Relaxed structures: Zr2Pt2Se7Te

Shear strain was applied to Zr2Pt2Se7Te between [1-100] and [11-20]. The strain is the decrease of the right angle between them, in hundredths of a radian. Only the atoms relaxed in the strained cells.

Zr2Pt2Se7Te (P3m1), +1.2% shear strain between [1-100] and [11-20], relaxed in r2SCAN+D3(BJ) (VASP):
12
Lattice="3.2936 1.9147 0 -3.2709 1.8753 0 0 0 23.1024" pbc="T T T"
Se -1.083 1.908 1.124
Se 1.106 1.91 3.984
Zr 0 0.012 5.56
Se -1.083 1.908 7.121
Se 1.105 1.885 10.15
Zr 0.023 3.78 11.715
Se -1.083 1.883 13.284
Se 1.105 1.878 16.168
Pt 0.023 3.774 17.493
Te -1.083 1.882 18.921
Se 1.106 1.907 21.695
Pt 0 0.013 22.951

Zr2Pt2Se7Te (P3m1), +1.2% shear strain between [1-100] and [11-20], relaxed in rev-vdW-DF2 (VASP):
12
Lattice="3.3067 1.9223 0 -3.2839 1.8828 0 0 0 22.6536" pbc="T T T"
Se -1.087 1.913 1.114
Se 1.11 1.912 3.823
Zr 0 0.008 5.421
Se -1.087 1.912 6.992
Se 1.11 1.896 9.937
Zr 0.023 3.799 11.512
Se -1.087 1.895 13.102
Se 1.11 1.888 15.849
Pt 0.023 3.792 17.187
Te -1.087 1.893 18.632
Se 1.11 1.913 21.205
Pt 0 0.01 22.474

Zr2Pt2Se7Te (P3m1), +2.4% shear strain between [1-100] and [11-20], relaxed in r2SCAN+D3(BJ) (VASP):
12
Lattice="3.305 1.9344 0 -3.2595 1.8556 0 0 0 23.1024" pbc="T T T"
Se -1.071 1.921 1.127
Se 1.118 1.925 3.984
Zr 0 0.027 5.56
Se -1.071 1.922 7.122
Se 1.117 1.874 10.149
Zr 0.045 3.768 11.715
Se -1.072 1.871 13.284
Se 1.116 1.86 16.165
Pt 0.045 3.757 17.49
Te -1.072 1.868 18.919
Se 1.117 1.921 21.697
Pt 0 0.026 22.953

Zr2Pt2Se7Te (P3m1), +2.4% shear strain between [1-100] and [11-20], relaxed in rev-vdW-DF2 (VASP):
12
Lattice="3.3181 1.9421 0 -3.2724 1.863 0 0 0 22.6536" pbc="T T T"
Se -1.075 1.927 1.114
Se 1.121 1.936 3.822
Zr -0.001 0.028 5.42
Se -1.076 1.934 6.991
Se 1.122 1.878 9.938
Zr 0.046 3.782 11.512
Se -1.076 1.876 13.102
Se 1.121 1.869 15.85
Pt 0.045 3.774 17.187
Te -1.076 1.878 18.633
Se 1.122 1.925 21.205
Pt 0.001 0.024 22.474

Zr2Pt2Se7Te (P3m1), +3.6% shear strain between [1-100] and [11-20], relaxed in r2SCAN+D3(BJ) (VASP):
12
Lattice="3.3163 1.9541 0 -3.2481 1.8359 0 0 0 23.1024" pbc="T T T"
Se -1.057 1.938 1.123
Se 1.133 1.942 3.981
Zr 0.003 0.043 5.557
Se -1.056 1.937 7.119
Se 1.123 1.856 10.152
Zr 0.064 3.751 11.718
Se -1.066 1.851 13.287
Se 1.126 1.844 16.169
Pt 0.066 3.742 17.495
Te -1.062 1.856 18.923
Se 1.132 1.937 21.693
Pt 0.004 0.043 22.949

Zr2Pt2Se7Te (P3m1), +3.6% shear strain between [1-100] and [11-20], relaxed in rev-vdW-DF2 (VASP):
12
Lattice="3.3295 1.9618 0 -3.261 1.8432 0 0 0 22.6536" pbc="T T T"
Se -1.063 1.94 1.114
Se 1.133 1.953 3.822
Zr 0 0.044 5.419
Se -1.064 1.95 6.99
Se 1.133 1.863 9.939
Zr 0.068 3.769 11.513
Se -1.065 1.86 13.103
Se 1.132 1.851 15.85
Pt 0.067 3.758 17.187
Te -1.065 1.865 18.632
Se 1.134 1.938 21.204
Pt 0.001 0.037 22.474
